Crystal record: Co2AgAl3 (P3m1)

Co2AgAl3 was built from Co2CuAl3 (P3m1; itself made from Al by substitution) by replacing Cu by Ag.

PBEsol: plane-wave DFT (VASP), gave the structure
SevenNet-0: machine-learned potential, relaxed for itself

Computing times, on virtual CPUs of a shared Intel Xeon server
Method | k-points | One run
PBEsol (VASP) | 16×16×3 | not given
v2-sregTM (VASP) | 16×16×3 | not given
TPSS (Quantum ESPRESSO) | 16×16×3 | 32 min on 16 CPUs
SevenNet-0 | n/a | under 1 s on 1 CPU
PBEsol+DMFT (w2dynamics) | 22×22×4 | not given
One run is the wall time to compute the 6-atom cell from scratch, at fixed geometry with those k-points, plus any analysis of its bands, orbitals and charges, which differs between methods. DMFT's k-points and times are for primitive cells, which can have fewer atoms, and one run covers its bands and all the iterations of its loop.

The anisotropy is the energy with the spins across an axis, as a mean over such directions, less that with them along it. Here that axis is the crystal's main axis of symmetry. It is the spin-orbit part alone, with no dipolar or shape energy, for a perfectly ordered crystal at 0 K, from the magnetic force theorem on a finer k-mesh than the one listed (in the first method, 27×27×5). In tests on 17 metals, PBEsol gave the measured sign for 16, but came within a factor of two for only 10. Bulk Co2AgAl3 was computed with parallel spins. At its relaxed geometry under PBEsol, the lower of two antiparallel starts ends within 15 meV per magnetic atom, so the true order is left open. A review of the runs doubts the spin moment per atom from TPSS (Quantum ESPRESSO), as the run may have ended in a false, metastable or unconverged electronic or spin state.

The crystal is trigonal, P3m1 (No. 156), with a = 2.735 Å, c = 13.014 Å. Its sites are Al 1a (0, 0, 0.9733), 1b (1/3, 2/3, 0.1566), 1c (2/3, 1/3, 0.3389); Co 1b (1/3, 2/3, 0.6886), 1c (2/3, 1/3, 0.8257); Ag 1a (0, 0, 0.5169).

Method | Formation energy (eV/atom) | Spin moment per atom (μB) | Volume per atom (Å³) | Magnetocrystalline anisotropy (positive for an easy axis), in meV/atom
PBEsol | 0.077 | 0.52 | 14.05 | 0.049
SevenNet-0 | 0.020 | n/a | 14.74 | n/a

It has no band gap in PBEsol, and the states at the Fermi level are mainly Co d. TPSS in the program Quantum ESPRESSO disagrees on the spin moment per atom, giving 0.11 μB. OFR2 in the program VASP has no result, as it failed a test of convergence. Dynamical mean-field theory (PBEsol+DMFT in w2dynamics; U = 7.3 eV and J = 0.88 eV on Co d) describes the paramagnet at 600 K. Such results depend on U and J. The paramagnet is a metal whose quasiparticles are damped, so its mass enhancement is rough. It has a mass enhancement of 3.2 and unscreened d moments of up to 1.3 μB.

At 0 K, SevenNet-0 finds no imaginary vibration in a supercell of 24 atoms. In PBEsol it is unstable against its elements.